Relaxed structures: KScTi2O6

In KScTi2O6, every Sc atom was replaced by La or Bi. Each began in the structure of KScTi2O6, and the atoms and the lattice relaxed within its symmetry.

KScTi2O6 (Pmm2), unstable to distortion according to a learned potential, relaxed in PBEsol (VASP):
{"group": "Pmm2", "cell": {"a": 3.423, "b": 7.475, "c": 4.808}, "sites": [["K", "1d", 0.5, 0.5, 0.3798], ["O", "1a", 0, 0, 0.0214], ["O", "1b", 0, 0.5, 0.8327], ["O", "2g", 0, 0.1802, 0.5023], ["O", "2h", 0.5, 0.2423, 0.0266], ["Sc", "1c", 0.5, 0, 0.2747], ["Ti", "2g", 0, 0.2465, 0.8568]]}

KBiTi2O6 (Pmm2), relaxed in PBEsol (VASP):
{"group": "Pmm2", "cell": {"a": 3.814, "b": 7.708, "c": 4.304}, "sites": [["Bi", "1c", 0.5, 0, 0.3048], ["K", "1d", 0.5, 0.5, 0.3944], ["O", "1a", 0, 0, 0.007], ["O", "1b", 0, 0.5, 0.924], ["O", "2g", 0, 0.234, 0.4726], ["O", "2h", 0.5, 0.2301, 0.973], ["Ti", "2g", 0, 0.257, 0.8793]]}
